Relaxed structures: In3GaSe3S

Sheets with different numbers of (001) layers were taken from layered In3GaSe3S, stacked as in the bulk. Indices refer to the conventional cell of the ordered crystal (Pmc21). Each sheet stands free in vacuum, and its atoms and in-plane lattice relaxed.

In3GaSe3S (Pmc21), relaxed in rVV10 (our DFT code):
{"group": "Pmc2_1", "cell": {"a": 4.001, "b": 6.924, "c": 16.591}, "sites": [["Ga", "2a", 0, 0.3425, 0.6631], ["In", "2a", 0, 0.336, 0.8249], ["In", "2b", 0.5, 0.1682, 0.3345], ["In", "2b", 0.5, 0.1743, 0.1648], ["S", "2a", 0, 0.35, 0.0972], ["Se", "2a", 0, 0.3385, 0.4129], ["Se", "2b", 0.5, 0.1729, 0.9084], ["Se", "2b", 0.5, 0.182, 0.5944]]}

In3GaSe3S (Pmc21), relaxed in r2SCAN+D3(BJ) (our DFT code):
{"group": "Pmc2_1", "cell": {"a": 3.913, "b": 6.776, "c": 16.648}, "sites": [["Ga", "2a", 0, 0.3427, 0.6646], ["In", "2a", 0, 0.3368, 0.8228], ["In", "2b", 0.5, 0.1688, 0.333], ["In", "2b", 0.5, 0.1751, 0.1669], ["S", "2a", 0, 0.35, 0.0999], ["Se", "2a", 0, 0.3391, 0.41], ["Se", "2b", 0.5, 0.1732, 0.9046], ["Se", "2b", 0.5, 0.1815, 0.5983]]}

In3GaSe3S (Pmc21), relaxed in r2SCAN+D4 (our DFT code):
{"group": "Pmc2_1", "cell": {"a": 3.918, "b": 6.786, "c": 16.74}, "sites": [["Ga", "2a", 0, 0.3426, 0.6649], ["In", "2a", 0, 0.3365, 0.8224], ["In", "2b", 0.5, 0.1692, 0.3327], ["In", "2b", 0.5, 0.1753, 0.1674], ["S", "2a", 0, 0.3502, 0.1008], ["Se", "2a", 0, 0.3395, 0.4092], ["Se", "2b", 0.5, 0.1729, 0.9036], ["Se", "2b", 0.5, 0.1813, 0.599]]}

A sheet of In3GaSe3S (Pmc21), 1 layer, relaxed in HSE06+D3 (VASP):
8
Lattice="3.9144 0 0 0 6.78 0 0 0 18.286" pbc="T T F"
Se 1.957 1.227 6.551
S 0 4.415 6.585
Ga 0 2.327 7.655
In 1.957 5.594 7.701
In 0 2.288 10.299
In 1.957 5.63 10.474
Se 1.957 1.175 11.642
Se 0 4.48 11.756

A sheet of In3GaSe3S (Pmc21), 1 layer, relaxed in rVV10 (our DFT code):
8
Lattice="3.9868 0 0 0 6.8985 0 0 0 18.286" pbc="T T F"
Se 1.993 1.253 6.488
S 0 4.491 6.542
Ga 0 2.367 7.628
In 1.993 5.697 7.685
In 0 2.323 10.31
In 1.993 5.729 10.499
Se 1.993 1.197 11.699
Se 0 4.553 11.812

A sheet of In3GaSe3S (Pmc21), 1 layer, relaxed in r2SCAN+D3(BJ) (our DFT code):
8
Lattice="3.9099 0 0 0 6.7694 0 0 0 18.286" pbc="T T F"
Se 1.955 1.229 6.547
S 0 4.407 6.577
Ga 0 2.325 7.652
In 1.955 5.586 7.708
In 0 2.284 10.288
In 1.955 5.619 10.476
Se 1.955 1.175 11.647
Se 0 4.468 11.767

A sheet of In3GaSe3S (Pmc21), 1 layer, relaxed in r2SCAN+D4 (our DFT code):
8
Lattice="3.9129 0 0 0 6.7749 0 0 0 18.286" pbc="T T F"
Se 1.956 1.23 6.548
S 0 4.41 6.578
Ga 0 2.327 7.652
In 1.956 5.59 7.707
In 0 2.287 10.289
In 1.956 5.625 10.476
Se 1.956 1.176 11.646
Se 0 4.473 11.766

A sheet of In3GaSe3S (Pmc21), 2 layers, relaxed in HSE06+D3 (VASP):
16
Lattice="3.9162 0 0 0 6.7843 0 0 0 26.581" pbc="T T F"
Se 1.958 1.224 6.445
S 0 4.41 6.484
Ga 0 2.32 7.553
In 1.958 5.593 7.593
In 0 2.282 10.2
In 1.958 5.633 10.365
Se 1.958 1.169 11.542
Se 0 4.48 11.639
S 0 2.372 14.985
Se 1.958 5.561 14.959
In 1.958 1.194 16.096
Ga 0 4.458 16.058
In 0 4.499 18.702
In 1.958 1.158 18.87
Se 1.958 5.617 20.039
Se 0 2.305 20.155

A sheet of In3GaSe3S (Pmc21), 2 layers, relaxed in rVV10 (our DFT code):
16
Lattice="3.9933 0 0 0 6.9107 0 0 0 26.581" pbc="T T F"
Se 1.997 1.258 6.479
S 0 4.494 6.543
Ga 0 2.365 7.625
In 1.997 5.712 7.67
In 0 2.318 10.311
In 1.997 5.75 10.483
Se 1.997 1.197 11.708
Se 0 4.566 11.782
S 0 2.413 14.841
Se 1.997 5.657 14.802
Ga 0 4.537 15.937
In 1.997 1.208 15.981
In 0 4.579 18.617
In 1.997 1.173 18.798
Se 1.997 5.713 19.996
Se 0 2.345 20.114

A sheet of In3GaSe3S (Pmc21), 2 layers, relaxed in r2SCAN+D3(BJ) (our DFT code):
16
Lattice="3.9114 0 0 0 6.7731 0 0 0 26.581" pbc="T T F"
Se 1.956 1.231 6.524
S 0 4.406 6.563
Ga 0 2.321 7.634
In 1.956 5.592 7.686
In 0 2.279 10.271
In 1.956 5.631 10.451
Se 1.956 1.176 11.637
Se 0 4.473 11.728
S 0 2.365 14.892
Se 1.956 5.545 14.873
In 1.956 1.189 16.02
Ga 0 4.445 15.972
In 0 4.484 18.606
In 1.956 1.151 18.788
Se 1.956 5.599 19.958
Se 0 2.299 20.082

A sheet of In3GaSe3S (Pmc21), 2 layers, relaxed in r2SCAN+D4 (our DFT code):
16
Lattice="3.9155 0 0 0 6.7802 0 0 0 26.581" pbc="T T F"
Se 1.958 1.23 6.503
S 0 4.408 6.542
Ga 0 2.321 7.613
In 1.958 5.595 7.663
In 0 2.28 10.251
In 1.958 5.634 10.43
Se 1.958 1.175 11.615
Se 0 4.476 11.707
S 0 2.37 14.915
Se 1.958 5.553 14.893
In 1.958 1.192 16.041
Ga 0 4.452 15.992
In 0 4.491 18.627
In 1.958 1.154 18.811
Se 1.958 5.607 19.979
Se 0 2.304 20.102
